Relaxed structures: CaAl2Te4

Biaxial strain was applied to CaAl2Te4 in the (110) plane. Positive strain is tensile. Indices refer to the conventional cell of the ordered crystal (I422). The atoms and the rest of the lattice relaxed, so that the only stress is the imposed one.

CaAl2Te4 (I422), relaxed in PBEsol (GPAW):
{"group": "I422", "cell": {"a": 7.989, "c": 6.627}, "sites": [["Al", "4c", 0, 0.5, 0], ["Ca", "2a", 0, 0, 0], ["Te", "8j", 0.1814, 0.3186, 0.75]]}

CaAl2Te4 (I422), +1% biaxial strain in the (110) plane, relaxed in HSE06 (VASP):
{"group": "F222", "cell": {"a": 6.744, "b": 11.454, "c": 11.636}, "sites": [["Al", "8j", 0.0005, 0.25, 0.75], ["Ca", "4a", 0, 0, 0], ["Te", "8h", 0.25, 0.25, 0.5758], ["Te", "8i", 0.25, 0.0742, 0.25]]}

CaAl2Te4 (I422), +1% biaxial strain in the (110) plane, relaxed in PBEsol (GPAW):
{"group": "F222", "cell": {"a": 6.694, "b": 11.227, "c": 11.412}, "sites": [["Al", "8j", 0.0008, 0.25, 0.75], ["Ca", "4a", 0, 0, 0], ["Te", "8h", 0.25, 0.25, 0.5702], ["Te", "8i", 0.25, 0.0687, 0.25]]}

CaAl2Te4 (I422), +1% biaxial strain in the (110) plane, relaxed in r2SCAN (VASP):
{"group": "F222", "cell": {"a": 6.769, "b": 11.517, "c": 11.699}, "sites": [["Al", "8j", 0.0005, 0.25, 0.75], ["Ca", "4a", 0, 0, 0], ["Te", "8h", 0.25, 0.25, 0.5765], ["Te", "8i", 0.25, 0.075, 0.25]]}

CaAl2Te4 (I422), +2% biaxial strain in the (110) plane, relaxed in HSE06 (VASP):
{"group": "F222", "cell": {"a": 6.811, "b": 11.39, "c": 11.751}, "sites": [["Al", "8j", 0.0009, 0.25, 0.75], ["Ca", "4a", 0, 0, 0], ["Te", "8h", 0.25, 0.25, 0.5775], ["Te", "8i", 0.25, 0.0743, 0.25]]}

CaAl2Te4 (I422), +2% biaxial strain in the (110) plane, relaxed in PBEsol (GPAW):
{"group": "F222", "cell": {"a": 6.76, "b": 11.162, "c": 11.525}, "sites": [["Al", "8j", 0.0014, 0.25, 0.75], ["Ca", "4a", 0, 0, 0], ["Te", "8h", 0.25, 0.25, 0.5719], ["Te", "8i", 0.25, 0.0689, 0.25]]}

CaAl2Te4 (I422), +2% biaxial strain in the (110) plane, relaxed in r2SCAN (VASP):
{"group": "F222", "cell": {"a": 6.836, "b": 11.456, "c": 11.815}, "sites": [["Al", "8j", 0.0009, 0.25, 0.75], ["Ca", "4a", 0, 0, 0], ["Te", "8h", 0.25, 0.25, 0.5782], ["Te", "8i", 0.25, 0.0751, 0.25]]}

CaAl2Te4 (I422), +3% biaxial strain in the (110) plane, relaxed in HSE06 (VASP):
{"group": "F222", "cell": {"a": 6.877, "b": 11.332, "c": 11.867}, "sites": [["Al", "8j", 0.0012, 0.25, 0.75], ["Ca", "4a", 0, 0, 0], ["Te", "8h", 0.25, 0.25, 0.5793], ["Te", "8i", 0.25, 0.0745, 0.25]]}

CaAl2Te4 (I422), +3% biaxial strain in the (110) plane, relaxed in PBEsol (GPAW):
{"group": "F222", "cell": {"a": 6.826, "b": 11.096, "c": 11.638}, "sites": [["Al", "8j", 0.002, 0.25, 0.75], ["Ca", "4a", 0, 0, 0], ["Te", "8h", 0.25, 0.25, 0.5736], ["Te", "8i", 0.25, 0.069, 0.25]]}

CaAl2Te4 (I422), +3% biaxial strain in the (110) plane, relaxed in r2SCAN (VASP):
{"group": "F222", "cell": {"a": 6.903, "b": 11.399, "c": 11.931}, "sites": [["Al", "8j", 0.0012, 0.25, 0.75], ["Ca", "4a", 0, 0, 0], ["Te", "8h", 0.25, 0.25, 0.5799], ["Te", "8i", 0.25, 0.0753, 0.25]]}

CaAl2Te4 (I422), +3% biaxial strain in the (110) plane, other dimensions held, relaxed in HSE06 (VASP):
{"group": "F222", "cell": {"a": 6.877, "b": 11.521, "c": 11.867}, "sites": [["Al", "8j", 0.0007, 0.25, 0.75], ["Ca", "4a", 0, 0, 0], ["Te", "8h", 0.25, 0.25, 0.5797], ["Te", "8i", 0.25, 0.0765, 0.25]]}

CaAl2Te4 (I422), +3% biaxial strain in the (110) plane, other dimensions held, relaxed in PBEsol (GPAW):
{"group": "F222", "cell": {"a": 6.826, "b": 11.299, "c": 11.638}, "sites": [["Al", "8j", 0.001, 0.25, 0.75], ["Ca", "4a", 0, 0, 0], ["Te", "8h", 0.25, 0.25, 0.5741], ["Te", "8i", 0.25, 0.0711, 0.25]]}

CaAl2Te4 (I422), +3% biaxial strain in the (110) plane, other dimensions held, relaxed in r2SCAN (VASP):
{"group": "F222", "cell": {"a": 6.903, "b": 11.583, "c": 11.931}, "sites": [["Al", "8j", 0.0007, 0.25, 0.75], ["Ca", "4a", 0, 0, 0], ["Te", "8h", 0.25, 0.25, 0.5802], ["Te", "8i", 0.25, 0.0771, 0.25]]}
